Zr3InN2 (P63/mmc)

The starting structure is a calculated one from the Open Quantum Materials Database.

Method
The geometry is from r2SCAN (VASP, 520 eV cutoff) under symmetry constraints. Single-point runs followed with the hybrid HSE06 (VASP). Values from PBEsol (VASP) and the machine-learned potential PET-OMAD-S follow a separate relaxation.

Computing times, on virtual CPUs of a shared Intel Xeon server
Method | k-points | One run
r2SCAN (VASP) | 11×11×2 | not given
r2SCAN (GPAW) | 11×11×2 | 10 min on 8 CPUs
PBEsol (VASP) | 11×11×2 | not given
TM (VASP) | 11×11×2 | not given
HSE06 (VASP) | 10×10×2 | not given
PET-OMAD-S | n/a | under 1 s on 1 CPU
One run is the wall time to compute the 12-atom cell from scratch, at fixed geometry with those k-points, plus any analysis of its bands, orbitals and charges, which differs between methods. HSE06 (VASP) takes its exact exchange from every second k-point along each axis.

HSE06 tends to make a metal's bands too wide and its moments too large, so a GGA is often nearer to measurement. The density of states is a broadened average over interpolated bands, and can be 20% or more from the value at the Fermi level itself. The k-mesh alone can make changes of about 3% in the density of states, so its trend here is hardly resolved.

Properties
Property | r2SCAN | HSE06 | PBEsol | PET-OMAD-S
Formation energy (eV/atom) | −1.479 | n/a | −1.463 | −1.491
Volume per atom (Å³) | 15.62 | n/a | 15.26 | 15.24
Bulk modulus (GPa) | n/a | n/a | n/a | 152
Density of states within 0.4 eV of E_F (states/eV per atom) | 0.46 | 0.39 | 0.48 | n/a

It has no band gap in r2SCAN, and the states at the Fermi level are mainly Zr d. It has none in HSE06 either.

Stability
At 0 K, PET-OMAD-S finds no imaginary vibration in a supercell of 48 atoms.

Structure
The crystal is hexagonal, P63/mmc (No. 194), with a = 3.258 Å, c = 20.387 Å. Its sites are N 4f (2/3, 1/3, 0.0643); Zr 2a (0, 0, 0), 4f (1/3, 2/3, 0.1280); In 2b (0, 0, 1/4).